Relaxed structures: ScHfZr2

In ScHfZr2, one Zr atom in 16 (site 2 of 2) was replaced by Ti or Ta. All runs used one cell of 32 atoms, in which the atoms and the lattice relaxed.

ScHfZr2 (Pnma), relaxed in HSE06:
{"group": "Pnma", "cell": {"a": 5.652, "b": 5.079, "c": 13.09}, "sites": [["Hf", "4c", 0.0812, 0.25, 0.5615], ["Sc", "4c", 0.0848, 0.25, 0.0621], ["Zr", "4c", 0.0793, 0.25, 0.3141], ["Zr", "4c", 0.0865, 0.25, 0.8119]]}

ScHfZr2 (Pnma), relaxed in HISS:
{"group": "Pnma", "cell": {"a": 5.672, "b": 5.091, "c": 13.129}, "sites": [["Hf", "4c", 0.082, 0.75, 0.5615], ["Sc", "4c", 0.0842, 0.75, 0.0619], ["Zr", "4c", 0.0787, 0.75, 0.3138], ["Zr", "4c", 0.0861, 0.75, 0.8125]]}

Ti substituting for Zr (site 2 of 2) in ScHfZr2 (Pnma), 1 in 16, relaxed in r2SCAN:
32
Lattice="-5.6169 5.067 0.0013 5.6169 5.067 -0.0013 0.0029 -5.067 -12.9891" pbc="T T T"
Sc -0.47 -1.277 -12.18
Hf -2.343 1.267 -12.151
Hf 3.253 1.267 -12.177
Sc -0.47 3.81 -12.18
Zr 2.375 -1.292 -10.554
Zr 2.375 3.826 -10.554
Zr -5.118 1.267 -10.504
Zr 0.463 1.267 -10.532
Zr -0.493 -1.233 -8.897
Ti -2.325 1.267 -8.948
Zr 3.284 1.267 -8.948
Zr -0.493 3.766 -8.897
Hf 0.427 1.267 -7.296
Sc -3.289 3.77 -7.333
Sc 2.328 3.831 -7.334
Hf 0.454 6.334 -7.33
Hf -0.442 -1.274 -5.701
Sc -2.316 1.267 -5.732
Sc 3.281 1.267 -5.707
Hf -0.442 3.807 -5.701
Zr 0.441 1.267 -4.092
Zr 2.336 3.804 -4.05
Zr 0.451 6.334 -4.102
Zr -3.281 3.796 -4.049
Zr 5.146 3.799 -2.451
Zr -2.358 1.267 -2.398
Zr -0.471 3.802 -2.449
Zr -2.355 6.334 -2.403
Sc 0.489 1.267 -0.803
Hf -3.246 3.805 -0.784
Hf 2.371 3.796 -0.785
Sc 0.483 6.334 -0.802

Ti substituting for Zr (site 2 of 2) in ScHfZr2 (Pnma), 1 in 16, relaxed in PBEsol:
32
Lattice="-5.5244 5.0222 0.0019 5.5244 5.0222 -0.0019 0.0044 -5.0222 -12.7738" pbc="T T T"
Sc -0.457 -1.264 -11.974
Hf 3.196 1.256 -11.973
Sc -0.457 3.775 -11.974
Hf -2.308 1.256 -11.946
Zr 2.338 -1.281 -10.379
Zr 0.455 1.256 -10.351
Zr 2.338 3.792 -10.379
Zr -5.031 1.256 -10.325
Zr -0.479 -1.223 -8.752
Ti -2.286 1.256 -8.807
Zr 3.229 1.256 -8.804
Zr -0.479 3.734 -8.752
Hf 0.417 1.256 -7.181
Sc -3.23 3.735 -7.213
Sc 2.294 3.799 -7.215
Hf 0.443 6.278 -7.21
Hf -0.43 -1.261 -5.604
Sc -2.283 1.256 -5.631
Sc 3.224 1.256 -5.609
Hf -0.43 3.772 -5.604
Zr 0.434 1.256 -4.022
Zr -3.225 3.763 -3.976
Zr 2.299 3.77 -3.978
Zr 0.443 6.278 -4.032
Zr -2.321 1.256 -2.361
Zr -0.462 3.768 -2.413
Zr 5.063 3.766 -2.415
Zr -2.318 6.278 -2.365
Sc 0.476 1.256 -0.793
Hf -3.189 3.771 -0.775
Hf 2.336 3.763 -0.777
Sc 0.471 6.278 -0.791

Ti substituting for Zr (site 2 of 2) in ScHfZr2 (Pnma), 1 in 16, relaxed in HSE06:
32
Lattice="-5.637 5.0668 0.0013 5.637 5.0668 -0.0013 0.003 -5.0668 -13.0459" pbc="T T T"
Sc -0.468 -1.276 -12.233
Hf -2.342 1.267 -12.2
Hf 3.275 1.267 -12.224
Sc -0.468 3.81 -12.233
Zr 2.382 -1.292 -10.587
Zr -5.136 1.267 -10.558
Zr 0.471 1.267 -10.584
Zr 2.382 3.825 -10.587
Ti -2.331 1.267 -8.977
Zr 3.299 1.267 -8.98
Zr -0.499 -1.234 -8.948
Zr -0.499 3.768 -8.948
Sc -3.292 3.774 -7.366
Sc 2.345 3.826 -7.367
Hf 0.467 6.334 -7.367
Hf 0.438 1.267 -7.331
Sc -2.328 1.267 -5.758
Hf -0.454 -1.274 -5.722
Sc 3.286 1.267 -5.732
Hf -0.454 3.808 -5.722
Zr 0.447 1.267 -4.098
Zr -3.298 3.796 -4.076
Zr 2.339 3.804 -4.077
Zr 0.457 6.334 -4.105
Zr -0.478 3.802 -2.453
Zr 5.159 3.799 -2.454
Zr -2.363 1.267 -2.422
Zr -2.36 6.334 -2.427
Sc 0.485 1.267 -0.806
Hf -3.267 3.805 -0.791
Hf 2.37 3.796 -0.793
Sc 0.48 6.334 -0.806

Ti substituting for Zr (site 2 of 2) in ScHfZr2 (Pnma), 1 in 16, relaxed in HISS:
32
Lattice="-5.6511 5.0773 -0.0001 5.6511 5.0773 0.0001 -0.0003 -5.0773 -13.0771" pbc="T T T"
Sc -0.474 -1.279 -12.265
Sc -0.474 3.818 -12.265
Hf -2.343 1.269 -12.229
Hf 3.286 1.269 -12.249
Zr 2.382 -1.296 -10.608
Zr -5.153 1.269 -10.589
Zr 0.473 1.269 -10.618
Zr 2.382 3.834 -10.608
Zr -0.507 -1.233 -8.972
Ti -2.337 1.269 -8.992
Zr 3.308 1.269 -8.995
Zr -0.507 3.772 -8.972
Sc -3.304 3.784 -7.383
Sc 2.348 3.832 -7.383
Hf 0.474 6.347 -7.387
Hf 0.446 1.269 -7.344
Sc -2.331 1.269 -5.776
Hf -0.463 -1.278 -5.734
Sc 3.296 1.269 -5.748
Hf -0.463 3.817 -5.734
Zr 0.448 1.269 -4.106
Zr -3.311 3.803 -4.094
Zr 2.34 3.812 -4.094
Zr 0.46 6.347 -4.114
Zr -0.477 3.81 -2.456
Zr 5.174 3.806 -2.455
Zr -2.367 1.269 -2.431
Zr -2.365 6.347 -2.436
Sc 0.487 1.269 -0.804
Hf -3.282 3.813 -0.793
Hf 2.369 3.803 -0.793
Sc 0.48 6.347 -0.806

Ta substituting for Zr (site 2 of 2) in ScHfZr2 (Pnma), 1 in 16, relaxed in r2SCAN:
32
Lattice="-5.6047 5.0765 0.0024 5.6047 5.0765 -0.0024 0.0055 -5.0765 -12.98" pbc="T T T"
Sc -0.46 -1.284 -12.174
Hf 3.249 1.269 -12.171
Sc -0.46 3.822 -12.174
Hf -2.337 1.269 -12.126
Zr 2.372 -1.29 -10.536
Zr -5.085 1.269 -10.497
Zr 0.448 1.269 -10.517
Zr 2.372 3.828 -10.536
Ta -2.325 1.269 -8.953
Zr -0.503 -1.24 -8.891
Zr 3.28 1.269 -8.943
Zr -0.503 3.779 -8.891
Hf 0.407 1.269 -7.306
Sc -3.281 3.785 -7.33
Sc 2.324 3.829 -7.332
Hf 0.474 6.346 -7.324
Hf -0.435 -1.279 -5.696
Sc -2.317 1.269 -5.732
Sc 3.278 1.269 -5.703
Hf -0.435 3.818 -5.696
Zr 0.44 1.269 -4.099
Zr 0.452 6.346 -4.098
Zr -3.274 3.804 -4.047
Zr 2.331 3.811 -4.049
Zr 5.139 3.807 -2.452
Zr -2.353 1.269 -2.398
Zr -0.465 3.807 -2.45
Zr -2.348 6.346 -2.398
Sc 0.492 1.269 -0.809
Hf -3.236 3.812 -0.777
Hf 2.369 3.803 -0.779
Sc 0.481 6.346 -0.797

Ta substituting for Zr (site 2 of 2) in ScHfZr2 (Pnma), 1 in 16, relaxed in PBEsol:
32
Lattice="-5.5149 5.0286 0.003 5.5149 5.0286 -0.003 0.0069 -5.0286 -12.7702" pbc="T T T"
Sc -0.448 -1.271 -11.974
Hf 3.193 1.257 -11.975
Sc -0.448 3.785 -11.974
Hf -2.303 1.257 -11.93
Zr 2.338 -1.276 -10.368
Zr 2.338 3.79 -10.368
Zr -5.004 1.257 -10.324
Zr 0.437 1.257 -10.344
Ta -2.293 1.257 -8.81
Zr 3.226 1.257 -8.803
Zr -0.487 -1.23 -8.749
Zr -0.487 3.745 -8.749
Hf 0.396 1.257 -7.191
Sc -3.222 3.749 -7.211
Sc 2.293 3.794 -7.214
Hf 0.465 6.286 -7.206
Hf -0.424 -1.266 -5.6
Sc -2.285 1.257 -5.633
Sc 3.223 1.257 -5.604
Hf -0.424 3.78 -5.6
Zr 0.432 1.257 -4.031
Zr -3.219 3.768 -3.975
Zr 2.296 3.774 -3.978
Zr 0.445 6.286 -4.03
Zr -2.318 1.257 -2.362
Zr -0.458 3.772 -2.413
Zr 5.057 3.771 -2.416
Zr -2.313 6.286 -2.362
Sc 0.479 1.257 -0.799
Hf -3.181 3.775 -0.771
Hf 2.334 3.768 -0.774
Sc 0.469 6.286 -0.787

Ta substituting for Zr (site 2 of 2) in ScHfZr2 (Pnma), 1 in 16, relaxed in HSE06:
32
Lattice="-5.6287 5.0744 0.0028 5.6287 5.0744 -0.0028 0.0065 -5.0744 -13.0348" pbc="T T T"
Sc -0.459 -1.281 -12.227
Hf -2.338 1.269 -12.18
Hf 3.274 1.269 -12.213
Sc -0.459 3.818 -12.227
Zr 2.382 -1.291 -10.571
Zr 0.464 1.269 -10.567
Zr 2.382 3.828 -10.571
Zr -5.105 1.269 -10.55
Ta -2.328 1.269 -8.984
Zr 3.298 1.269 -8.975
Zr -0.504 -1.242 -8.939
Zr -0.504 3.779 -8.939
Sc -3.29 3.787 -7.359
Sc 2.339 3.824 -7.362
Hf 0.478 6.343 -7.354
Hf 0.423 1.269 -7.34
Hf -0.447 -1.277 -5.717
Sc -2.33 1.269 -5.75
Sc 3.288 1.269 -5.728
Hf -0.447 3.814 -5.717
Zr 0.446 1.269 -4.104
Zr -3.296 3.802 -4.071
Zr 2.333 3.809 -4.074
Zr 0.456 6.343 -4.104
Zr -0.472 3.806 -2.454
Zr 5.157 3.805 -2.457
Zr -2.358 1.269 -2.42
Zr -2.355 6.343 -2.42
Sc 0.489 1.269 -0.81
Hf -3.26 3.81 -0.783
Hf 2.369 3.802 -0.786
Sc 0.481 6.343 -0.802

Ta substituting for Zr (site 2 of 2) in ScHfZr2 (Pnma), 1 in 16, relaxed in HISS:
32
Lattice="-5.6396 5.0847 0.0022 5.6396 5.0847 -0.0022 0.0051 -5.0847 -13.075" pbc="T T T"
Sc -0.46 -1.283 -12.27
Sc -0.46 3.826 -12.27
Hf -2.341 1.271 -12.218
Hf 3.284 1.271 -12.248
Zr 2.384 -1.295 -10.601
Zr -5.119 1.271 -10.586
Zr 0.464 1.271 -10.603
Zr 2.384 3.837 -10.601
Zr -0.508 -1.243 -8.97
Ta -2.327 1.271 -9.005
Zr 3.305 1.271 -8.995
Zr -0.508 3.785 -8.97
Hf 0.429 1.271 -7.361
Sc -3.297 3.795 -7.382
Sc 2.342 3.832 -7.384
Hf 0.482 6.356 -7.376
Sc -2.335 1.271 -5.768
Hf -0.453 -1.28 -5.734
Sc 3.293 1.271 -5.747
Hf -0.453 3.822 -5.734
Zr 0.445 1.271 -4.113
Zr -3.303 3.809 -4.091
Zr 2.337 3.818 -4.093
Zr 0.455 6.356 -4.116
Zr -0.469 3.815 -2.458
Zr 5.17 3.812 -2.461
Zr -2.363 1.271 -2.428
Zr -2.361 6.356 -2.428
Sc 0.488 1.271 -0.81
Hf -3.271 3.818 -0.786
Hf 2.368 3.809 -0.788
Sc 0.48 6.356 -0.803
